Relaxed structures: K2PtC2

Films of K2PtC2 with (11-20) faces were cut to different thicknesses. Each has the bulk's composition, and bare surfaces. The in-plane lattice was held at the bulk's, and all atoms relaxed.

The (11-20) surface of K2PtC2 (P-3m1), 5.1 Å film, relaxed in r2SCAN:
10
Lattice="5.198 0 0 0 8.8897 0 0 0 15.5396" pbc="T T F"
K 3.533 2.215 6.16
K 1.665 6.674 6.16
Pt 0 0 7.781
C 1.968 -0.001 7.782
C 3.23 0.001 7.782
Pt 0 4.445 7.758
C 1.968 4.444 7.758
C 3.23 4.446 7.758
K 1.665 2.23 9.38
K 3.533 6.66 9.38

The (11-20) surface of K2PtC2 (P-3m1), 5.1 Å film, relaxed in PBEsol:
10
Lattice="5.1822 0 0 0 8.8414 0 0 0 15.5396" pbc="T T F"
K 3.54 2.206 6.182
K 1.643 6.636 6.182
Pt 0 0 7.777
C 1.956 0 7.777
C 3.226 0 7.777
Pt 0 4.421 7.762
C 1.956 4.42 7.762
C 3.226 4.421 7.762
K 1.643 2.215 9.358
K 3.54 6.627 9.358

The (11-20) surface of K2PtC2 (P-3m1), 7.6 Å film, relaxed in r2SCAN:
15
Lattice="5.198 0 0 0 8.8897 0 0 0 18.0792" pbc="T T F"
Pt 0 4.445 6.517
C 1.97 4.396 6.517
C 3.228 4.494 6.517
K 3.612 1.75 6.579
K 1.586 7.14 6.579
Pt 0 0 9.04
C 1.967 0.006 9.04
K 1.345 3.04 9.04
K 3.853 5.849 9.04
C 3.231 8.884 9.04
K 3.612 1.75 11.5
K 1.586 7.14 11.5
Pt 0 4.445 11.562
C 1.97 4.396 11.562
C 3.228 4.494 11.562

The (11-20) surface of K2PtC2 (P-3m1), 7.6 Å film, relaxed in PBEsol:
15
Lattice="5.1822 0 0 0 8.8414 0 0 0 18.0792" pbc="T T F"
Pt 0 4.421 6.53
C 1.958 4.372 6.532
C 3.224 4.47 6.532
K 3.617 1.748 6.606
K 1.565 7.094 6.606
Pt 0 0 9.04
C 1.955 0.007 9.04
K 1.322 3.029 9.04
K 3.86 5.812 9.04
C 3.227 8.835 9.04
K 3.617 1.748 11.473
Pt 0 4.421 11.549
C 1.958 4.372 11.547
C 3.224 4.47 11.547
K 1.565 7.094 11.473

The (11-20) surface of K2PtC2 (P-3m1), 10.2 Å film, relaxed in r2SCAN:
20
Lattice="5.198 0 0 0 8.8897 0 0 0 20.6188" pbc="T T F"
K 3.551 1.783 6.454
K 1.647 7.107 6.454
Pt 0 4.445 6.779
C 1.97 4.396 6.779
C 3.228 4.493 6.779
Pt 0 0 8.732
C 1.968 0.011 8.751
C 3.23 8.879 8.751
K 1.387 2.975 9.235
K 3.811 5.915 9.235
K 3.811 1.47 11.383
K 1.387 7.42 11.383
Pt 0 4.445 11.887
C 3.23 4.434 11.868
C 1.968 4.456 11.868
Pt 0 0 13.84
C 3.228 0.048 13.84
C 1.97 8.841 13.84
K 1.647 2.662 14.165
K 3.551 6.228 14.165

The (11-20) surface of K2PtC2 (P-3m1), 10.2 Å film, relaxed in PBEsol:
20
Lattice="5.1822 0 0 0 8.8414 0 0 0 20.6188" pbc="T T F"
K 3.556 1.778 6.492
K 1.626 7.063 6.492
Pt 0 4.421 6.791
C 1.958 4.372 6.793
C 3.224 4.469 6.793
Pt 0 0 8.744
C 1.956 0.011 8.762
C 3.226 8.83 8.762
K 1.365 2.965 9.234
K 3.818 5.876 9.234
K 3.818 1.456 11.385
K 1.365 7.386 11.385
Pt 0 4.421 11.875
C 1.956 4.432 11.857
C 3.226 4.409 11.857
Pt 0 0 13.828
C 3.224 0.048 13.826
C 1.958 8.793 13.826
K 1.626 2.643 14.127
K 3.556 6.199 14.127

The (11-20) surface of K2PtC2 (P-3m1), 12.7 Å film, relaxed in r2SCAN:
25
Lattice="5.198 0 0 0 8.8897 0 0 0 23.1585" pbc="T T F"
K 3.615 1.755 6.501
K 1.583 7.135 6.501
Pt 0 4.445 6.592
C 1.97 4.397 6.587
C 3.228 4.493 6.587
Pt 0 0 8.893
C 3.231 0.001 8.904
C 1.967 8.889 8.904
K 1.417 2.983 9.068
K 3.781 5.907 9.068
K 3.784 1.467 11.579
Pt 0 4.445 11.579
C 3.229 4.434 11.579
C 1.969 4.455 11.579
K 1.414 7.423 11.579
K 1.417 2.983 14.09
K 3.781 5.907 14.09
Pt 0 0 14.265
C 3.231 0.001 14.255
C 1.967 8.889 14.255
Pt 0 4.445 16.567
C 1.97 4.397 16.571
C 3.228 4.493 16.571
K 3.615 1.755 16.658
K 1.583 7.135 16.658

The (11-20) surface of K2PtC2 (P-3m1), 12.7 Å film, relaxed in PBEsol:
25
Lattice="5.1822 0 0 0 8.8414 0 0 0 23.1585" pbc="T T F"
K 3.621 1.752 6.544
K 1.561 7.089 6.544
Pt 0 4.421 6.621
C 1.958 4.373 6.619
C 3.224 4.468 6.619
Pt 0 0 8.907
C 1.956 0 8.918
C 3.227 0 8.918
K 1.394 2.969 9.083
K 3.788 5.872 9.083
K 3.794 1.459 11.579
Pt 0 4.421 11.579
C 1.957 4.431 11.579
C 3.225 4.41 11.579
K 1.388 7.382 11.579
K 1.394 2.969 14.075
K 3.788 5.872 14.075
C 1.956 0 14.24
C 3.227 0 14.24
Pt 0 0 14.251
Pt 0 4.421 16.537
C 1.958 4.373 16.539
C 3.224 4.468 16.539
K 3.621 1.752 16.614
K 1.561 7.089 16.614
